Relaxed structures: IrCuAl6

In IrCuAl6, one Cu atom in 4 was replaced by Mn or Co. All runs used one cell of 32 atoms, in which the atoms and the lattice relaxed.

IrCuAl6 (P4/mmm), relaxed in r2SCAN:
{"group": "P4/mmm", "cell": {"a": 3.858, "c": 7.786}, "sites": [["Al", "1c", 0.5, 0.5, 0], ["Al", "1d", 0.5, 0.5, 0.5], ["Al", "4i", 0, 0.5, 0.2541], ["Cu", "1a", 0, 0, 0], ["Ir", "1b", 0, 0, 0.5]]}

IrCuAl6 (P4/mmm), relaxed in HSE06:
{"group": "P4/mmm", "cell": {"a": 3.875, "c": 7.819}, "sites": [["Al", "1c", 0.5, 0.5, 0], ["Al", "1d", 0.5, 0.5, 0.5], ["Al", "4i", 0, 0.5, 0.2565], ["Cu", "1a", 0, 0, 0], ["Ir", "1b", 0, 0, 0.5]]}

IrCuAl6 (P4/mmm), relaxed in HSE12:
{"group": "P4/mmm", "cell": {"a": 3.871, "c": 7.812}, "sites": [["Al", "1c", 0.5, 0.5, 0], ["Al", "1d", 0.5, 0.5, 0.5], ["Al", "4i", 0, 0.5, 0.2569], ["Cu", "1a", 0, 0, 0], ["Ir", "1b", 0, 0, 0.5]]}

Mn substituting for Cu in IrCuAl6 (P4/mmm), 1 in 4, spin-polarized, relaxed in r2SCAN:
{"group": "I4/mmm", "cell": {"a": 7.734, "c": 15.462}, "sites": [["Al", "8f", 0.25, 0.25, 0.25], ["Al", "8h", 0.2494, 0.2494, 0.5], ["Al", "16n", 0, 0.2497, 0.3732], ["Al", "16n", 0, 0.2501, 0.1268], ["Cu", "2b", 0, 0, 0.5], ["Cu", "4c", 0, 0.5, 0], ["Ir", "4d", 0, 0.5, 0.25], ["Ir", "4e", 0, 0, 0.251], ["Mn", "2a", 0, 0, 0]]}

Mn substituting for Cu in IrCuAl6 (P4/mmm), 1 in 4, spin-polarized, relaxed in PBEsol:
{"group": "I4/mmm", "cell": {"a": 7.698, "c": 15.466}, "sites": [["Al", "8f", 0.25, 0.25, 0.25], ["Al", "8h", 0.2451, 0.2451, 0], ["Al", "16n", 0, 0.2448, 0.1265], ["Al", "16n", 0, 0.2522, 0.3751], ["Cu", "2b", 0, 0, 0.5], ["Cu", "4c", 0, 0.5, 0], ["Ir", "4d", 0, 0.5, 0.25], ["Ir", "4e", 0, 0, 0.2568], ["Mn", "2a", 0, 0, 0]]}

Mn substituting for Cu in IrCuAl6 (P4/mmm), 1 in 4, spin-polarized, relaxed in HSE06 (doubtful):
{"group": "I4/mmm", "cell": {"a": 7.771, "c": 15.637}, "sites": [["Al", "8f", 0.25, 0.25, 0.25], ["Al", "8h", 0.2464, 0.2464, 0.5], ["Al", "16n", 0, 0.2483, 0.3706], ["Al", "16n", 0, 0.2521, 0.1287], ["Cu", "2b", 0, 0, 0.5], ["Cu", "4c", 0, 0.5, 0], ["Ir", "4d", 0, 0.5, 0.25], ["Ir", "4e", 0, 0, 0.2486], ["Mn", "2a", 0, 0, 0]]}

Mn substituting for Cu in IrCuAl6 (P4/mmm), 1 in 4, spin-polarized, relaxed in HSE12 (doubtful):
{"group": "I4/mmm", "cell": {"a": 7.768, "c": 15.631}, "sites": [["Al", "8f", 0.25, 0.25, 0.25], ["Al", "8h", 0.2458, 0.2458, 0.5], ["Al", "16n", 0, 0.2481, 0.3702], ["Al", "16n", 0, 0.2525, 0.129], ["Cu", "2b", 0, 0, 0.5], ["Cu", "4c", 0, 0.5, 0], ["Ir", "4d", 0, 0.5, 0.25], ["Ir", "4e", 0, 0, 0.2483], ["Mn", "2a", 0, 0, 0]]}

Co substituting for Cu in IrCuAl6 (P4/mmm), 1 in 4, relaxed in r2SCAN:
{"group": "I4/mmm", "cell": {"a": 7.69, "c": 15.456}, "sites": [["Al", "8f", 0.25, 0.25, 0.25], ["Al", "8h", 0.2454, 0.2454, 0], ["Al", "16n", 0, 0.2461, 0.1262], ["Al", "16n", 0, 0.2526, 0.3749], ["Co", "2a", 0, 0, 0], ["Cu", "2b", 0, 0, 0.5], ["Cu", "4c", 0, 0.5, 0], ["Ir", "4d", 0, 0.5, 0.25], ["Ir", "4e", 0, 0, 0.2551]]}

Co substituting for Cu in IrCuAl6 (P4/mmm), 1 in 4, relaxed in PBEsol:
{"group": "I4/mmm", "cell": {"a": 7.691, "c": 15.468}, "sites": [["Al", "8f", 0.25, 0.25, 0.25], ["Al", "8h", 0.2451, 0.2451, 0], ["Al", "16n", 0, 0.246, 0.1264], ["Al", "16n", 0, 0.2528, 0.3752], ["Co", "2a", 0, 0, 0], ["Cu", "2b", 0, 0, 0.5], ["Cu", "4c", 0, 0.5, 0], ["Ir", "4d", 0, 0.5, 0.25], ["Ir", "4e", 0, 0, 0.2556]]}

Co substituting for Cu in IrCuAl6 (P4/mmm), 1 in 4, relaxed in HSE06:
{"group": "I4/mmm", "cell": {"a": 7.715, "c": 15.498}, "sites": [["Al", "8f", 0.25, 0.25, 0.25], ["Al", "8h", 0.2447, 0.2447, 0], ["Al", "16n", 0, 0.2455, 0.1275], ["Al", "16n", 0, 0.2534, 0.3742], ["Co", "2a", 0, 0, 0], ["Cu", "2b", 0, 0, 0.5], ["Cu", "4c", 0, 0.5, 0], ["Ir", "4d", 0, 0.5, 0.25], ["Ir", "4e", 0, 0, 0.2563]]}

Co substituting for Cu in IrCuAl6 (P4/mmm), 1 in 4, relaxed in HSE12:
{"group": "I4/mmm", "cell": {"a": 7.707, "c": 15.477}, "sites": [["Al", "8f", 0.25, 0.25, 0.25], ["Al", "8h", 0.2448, 0.2448, 0], ["Al", "16n", 0, 0.2454, 0.1276], ["Al", "16n", 0, 0.2535, 0.374], ["Co", "2a", 0, 0, 0], ["Cu", "2b", 0, 0, 0.5], ["Cu", "4c", 0, 0.5, 0], ["Ir", "4d", 0, 0.5, 0.25], ["Ir", "4e", 0, 0, 0.2563]]}
